Relaxed structures: Cd4HgZnTe6

In Cd4HgZnTe6, every Cd atom was replaced by Mg or Pb. Each began in the structure of Cd4HgZnTe6, and the atoms and the lattice relaxed within its symmetry.

Cd4HgZnTe6 (P3m1), relaxed in B3LYP:
{"group": "P3m1", "cell": {"a": 4.664, "c": 23.031}, "sites": [["Cd", "1a", 0, 0, 0.1699], ["Cd", "1c", "2/3", "1/3", 0.0008], ["Cd", "1c", "2/3", "1/3", 0.3391], ["Cd", "1c", "2/3", "1/3", 0.6615], ["Hg", "1a", 0, 0, 0.8317], ["Te", "1a", 0, 0, 0.2953], ["Te", "1a", 0, 0, 0.6179], ["Te", "1a", 0, 0, 0.9574], ["Te", "1c", "2/3", "1/3", 0.1263], ["Te", "1c", "2/3", "1/3", 0.4648], ["Te", "1c", "2/3", "1/3", 0.787], ["Zn", "1a", 0, 0, 0.5]]}

Mg4HgZnTe6 (P3m1), relaxed in PBEsol (doubtful: two programs disagree under PBEsol):
{"group": "P3m1", "cell": {"a": 4.513, "c": 22.214}, "sites": [["Hg", "1a", 0, 0, 0.8326], ["Mg", "1a", 0, 0, 0.1697], ["Mg", "1c", "2/3", "1/3", 0.001], ["Mg", "1c", "2/3", "1/3", 0.3382], ["Mg", "1c", "2/3", "1/3", 0.6605], ["Te", "1a", 0, 0, 0.2953], ["Te", "1a", 0, 0, 0.6184], ["Te", "1a", 0, 0, 0.959], ["Te", "1c", "2/3", "1/3", 0.1267], ["Te", "1c", "2/3", "1/3", 0.4644], ["Te", "1c", "2/3", "1/3", 0.7866], ["Zn", "1a", 0, 0, 0.4994]]}

Mg4HgZnTe6 (P3m1), relaxed in r2SCAN (doubtful: two programs disagree under PBEsol):
{"group": "P3m1", "cell": {"a": 4.54, "c": 22.34}, "sites": [["Hg", "1a", 0, 0, 0.8331], ["Mg", "1a", 0, 0, 0.1696], ["Mg", "1c", "2/3", "1/3", 0.0014], ["Mg", "1c", "2/3", "1/3", 0.3376], ["Mg", "1c", "2/3", "1/3", 0.6603], ["Te", "1a", 0, 0, 0.295], ["Te", "1a", 0, 0, 0.6187], ["Te", "1a", 0, 0, 0.96], ["Te", "1c", "2/3", "1/3", 0.127], ["Te", "1c", "2/3", "1/3", 0.4635], ["Te", "1c", "2/3", "1/3", 0.7861], ["Zn", "1a", 0, 0, 0.4995]]}

Mg4HgZnTe6 (P3m1), relaxed in B3LYP:
{"group": "P3m1", "cell": {"a": 4.601, "c": 22.608}, "sites": [["Hg", "1a", 0, 0, 0.8336], ["Mg", "1a", 0, 0, 0.1694], ["Mg", "1c", "2/3", "1/3", 0.0021], ["Mg", "1c", "2/3", "1/3", 0.3363], ["Mg", "1c", "2/3", "1/3", 0.6603], ["Te", "1a", 0, 0, 0.2945], ["Te", "1a", 0, 0, 0.6194], ["Te", "1a", 0, 0, 0.9614], ["Te", "1c", "2/3", "1/3", 0.1275], ["Te", "1c", "2/3", "1/3", 0.4619], ["Te", "1c", "2/3", "1/3", 0.7859], ["Zn", "1a", 0, 0, 0.4994]]}

Pb4HgZnTe6 (P3m1), unstable to distortion according to a learned potential, relaxed in PBEsol:
{"group": "P3m1", "cell": {"a": 4.459, "c": 27.547}, "sites": [["Hg", "1a", 0, 0, 0.8284], ["Pb", "1a", 0, 0, 0.1736], ["Pb", "1c", "2/3", "1/3", 0.356], ["Pb", "1c", "2/3", "1/3", 0.6657], ["Pb", "1c", "2/3", "1/3", 0.991], ["Te", "1a", 0, 0, 0.2974], ["Te", "1a", 0, 0, 0.6075], ["Te", "1a", 0, 0, 0.9335], ["Te", "1c", "2/3", "1/3", 0.1156], ["Te", "1c", "2/3", "1/3", 0.4828], ["Te", "1c", "2/3", "1/3", 0.7922], ["Zn", "1a", 0, 0, 0.5082]]}

Pb4HgZnTe6 (P3m1), unstable to distortion according to a learned potential, relaxed in r2SCAN:
{"group": "P3m1", "cell": {"a": 4.488, "c": 28.312}, "sites": [["Hg", "1a", 0, 0, 0.8276], ["Pb", "1a", 0, 0, 0.1726], ["Pb", "1c", "2/3", "1/3", 0.3559], ["Pb", "1c", "2/3", "1/3", 0.6647], ["Pb", "1c", "2/3", "1/3", 0.9892], ["Te", "1a", 0, 0, 0.2987], ["Te", "1a", 0, 0, 0.6079], ["Te", "1a", 0, 0, 0.9328], ["Te", "1c", "2/3", "1/3", 0.1158], ["Te", "1c", "2/3", "1/3", 0.4847], ["Te", "1c", "2/3", "1/3", 0.793], ["Zn", "1a", 0, 0, 0.509]]}

Pb4HgZnTe6 (P3m1), unstable to distortion according to a learned potential, relaxed in B3LYP:
{"group": "P3m1", "cell": {"a": 4.618, "c": 28.776}, "sites": [["Hg", "1a", 0, 0, 0.8263], ["Pb", "1a", 0, 0, 0.1713], ["Pb", "1c", "2/3", "1/3", 0.3538], ["Pb", "1c", "2/3", "1/3", 0.664], ["Pb", "1c", "2/3", "1/3", 0.9887], ["Te", "1a", 0, 0, 0.2991], ["Te", "1a", 0, 0, 0.6097], ["Te", "1a", 0, 0, 0.9349], ["Te", "1c", "2/3", "1/3", 0.117], ["Te", "1c", "2/3", "1/3", 0.4845], ["Te", "1c", "2/3", "1/3", 0.7944], ["Zn", "1a", 0, 0, 0.5081]]}

Mg4HgZnTe6 (P3m1), held on the lattice of Cd4HgZnTe6, relaxed in HSE06:
{"group": "P3m1", "cell": {"a": 4.584, "c": 22.618}, "sites": [["Hg", "1a", 0, 0, 0.8328], ["Mg", "1a", 0, 0, 0.1694], ["Mg", "1c", "2/3", "1/3", 0.0012], ["Mg", "1c", "2/3", "1/3", 0.3373], ["Mg", "1c", "2/3", "1/3", 0.661], ["Te", "1a", 0, 0, 0.2947], ["Te", "1a", 0, 0, 0.6192], ["Te", "1a", 0, 0, 0.9594], ["Te", "1c", "2/3", "1/3", 0.1267], ["Te", "1c", "2/3", "1/3", 0.4632], ["Te", "1c", "2/3", "1/3", 0.7869], ["Zn", "1a", 0, 0, 0.4999]]}

Mg4HgZnTe6 (P3m1), held on the lattice of Cd4HgZnTe6, relaxed in PBEsol:
{"group": "P3m1", "cell": {"a": 4.531, "c": 22.394}, "sites": [["Hg", "1a", 0, 0, 0.8326], ["Mg", "1a", 0, 0, 0.1698], ["Mg", "1c", "2/3", "1/3", 0.001], ["Mg", "1c", "2/3", "1/3", 0.3383], ["Mg", "1c", "2/3", "1/3", 0.6607], ["Te", "1a", 0, 0, 0.2952], ["Te", "1a", 0, 0, 0.6183], ["Te", "1a", 0, 0, 0.9586], ["Te", "1c", "2/3", "1/3", 0.1265], ["Te", "1c", "2/3", "1/3", 0.4644], ["Te", "1c", "2/3", "1/3", 0.7866], ["Zn", "1a", 0, 0, 0.4998]]}

Mg4HgZnTe6 (P3m1), held on the lattice of Cd4HgZnTe6, relaxed in r2SCAN:
{"group": "P3m1", "cell": {"a": 4.576, "c": 22.629}, "sites": [["Hg", "1a", 0, 0, 0.833], ["Mg", "1a", 0, 0, 0.1697], ["Mg", "1c", "2/3", "1/3", 0.0013], ["Mg", "1c", "2/3", "1/3", 0.3377], ["Mg", "1c", "2/3", "1/3", 0.6605], ["Te", "1a", 0, 0, 0.2949], ["Te", "1a", 0, 0, 0.6186], ["Te", "1a", 0, 0, 0.9596], ["Te", "1c", "2/3", "1/3", 0.1267], ["Te", "1c", "2/3", "1/3", 0.4635], ["Te", "1c", "2/3", "1/3", 0.7862], ["Zn", "1a", 0, 0, 0.4999]]}

Mg4HgZnTe6 (P3m1), held on the lattice of Cd4HgZnTe6, relaxed in B3LYP:
{"group": "P3m1", "cell": {"a": 4.664, "c": 23.031}, "sites": [["Hg", "1a", 0, 0, 0.8335], ["Mg", "1a", 0, 0, 0.1694], ["Mg", "1c", "2/3", "1/3", 0.002], ["Mg", "1c", "2/3", "1/3", 0.3364], ["Mg", "1c", "2/3", "1/3", 0.6605], ["Te", "1a", 0, 0, 0.2944], ["Te", "1a", 0, 0, 0.6194], ["Te", "1a", 0, 0, 0.961], ["Te", "1c", "2/3", "1/3", 0.1273], ["Te", "1c", "2/3", "1/3", 0.4619], ["Te", "1c", "2/3", "1/3", 0.7862], ["Zn", "1a", 0, 0, 0.4998]]}
